Relaxed structures: KF

Films of KF with (001) faces were cut to different thicknesses. Each has the bulk's composition, and bare surfaces. The in-plane lattice was held at the bulk's, and all atoms relaxed.

The (001) surface of KF (Fm-3m), 5.3 Å film, relaxed in PBEsol (Quantum ESPRESSO):
4
Lattice="3.7421 0 0 0 3.7421 0 0 0 15.6493" pbc="T T F"
K 1.871 1.871 6.505
F 0 0 6.551
K 0 0 9.144
F 1.871 1.871 9.099

The (001) surface of KF (Fm-3m), 10.6 Å film, relaxed in PBEsol (Quantum ESPRESSO):
8
Lattice="3.7421 0 0 0 3.7421 0 0 0 20.948" pbc="T T F"
F 0 0 6.534
K 1.871 1.871 6.507
F 1.871 1.871 9.133
K 0 0 9.152
F 0 0 11.815
K 1.871 1.871 11.796
K 0 0 14.441
F 1.871 1.871 14.414

The (001) surface of KF (Fm-3m), 15.9 Å film, relaxed in PBEsol (Quantum ESPRESSO):
12
Lattice="3.7421 0 0 0 3.7421 0 0 0 26.2466" pbc="T T F"
F 0 0 6.523
K 1.871 1.871 6.497
K 0 0 9.143
F 1.871 1.871 9.128
F 0 0 11.8
K 1.871 1.871 11.794
F 1.871 1.871 14.447
K 0 0 14.453
F 0 0 17.119
K 1.871 1.871 17.104
F 1.871 1.871 19.724
K 0 0 19.75

The (001) surface of KF (Fm-3m), 21.2 Å film, relaxed in PBEsol (Quantum ESPRESSO):
16
Lattice="3.7421 0 0 0 3.7421 0 0 0 31.5452" pbc="T T F"
F 0 0 6.513
K 1.871 1.871 6.487
K 0 0 9.133
F 1.871 1.871 9.119
F 0 0 11.79
K 1.871 1.871 11.785
K 0 0 14.445
F 1.871 1.871 14.443
F 0 0 17.102
K 1.871 1.871 17.1
K 0 0 19.761
F 1.871 1.871 19.755
F 0 0 22.426
K 1.871 1.871 22.412
F 1.871 1.871 25.032
K 0 0 25.058
